Computed properties of HfSiGe2 (P-4m2)

HfSiGe2 was derived from SnSiGe2 (P-4m2; itself made from SiGe by substitution) by replacing Sn by Hf.

Method
We optimised the atoms and lattice with plane-wave PBE in VASP, keeping the symmetry. We then ran SCAN (VASP) on the result. For comparison we relaxed it with the machine-learned potential PET-OMat-S.

Computing times, on virtual CPUs of a shared server
Method | k-points | One run
PBE (VASP) | 9×9×7 | 93 s on 1 CPU
SCAN (VASP) | 9×9×7 | 6.9 min on 1 CPU
PET-OMat-S | n/a | under 1 s on 1 CPU
One run is the wall time to compute the 4-atom cell from scratch, at fixed geometry with those k-points, plus any analysis of its bands, orbitals and charges, which differs between methods.

A machine-learned potential finds that this structure, once disturbed, distorts and gains at least 384 meV per atom. The density of states is a broadened average over interpolated bands, and can be 20% or more from the value at the Fermi level itself. The Fermi velocity is from interpolated bands, which at times puts it 10 to 20% too low.

Properties
Property | PBE | PET-OMat-S | SCAN
Formation energy (eV/atom) | 0.378 | 0.357 | n/a
Volume per atom (Å³) | 25.26 | 25.05 | n/a
Density of states at E_F (states/eV per atom) | 0.44 | n/a | 0.30
Highest phonon at Γ (cm⁻¹) | 318 | 336 | n/a
Mean Fermi velocity (10⁵ m/s) | 3.2 | n/a | 3.4

It has no band gap in PBE, and the states at the Fermi level are mainly Hf d and Ge p.

Stability
At 0 K, PBE finds a vibration that is very soft or unstable. In PBE it is unstable against its elements.

Structure
The crystal is tetragonal (P-4m2). Its primitive cell in extended XYZ format, in Å:
4
Lattice="4.0225 0 0 0 4.0225 0 0 0 6.2447" pbc="T T T"
Si 2.011 2.011 3.122
Ge 2.011 0 1.734
Ge 0 2.011 4.51
Hf 0 0 0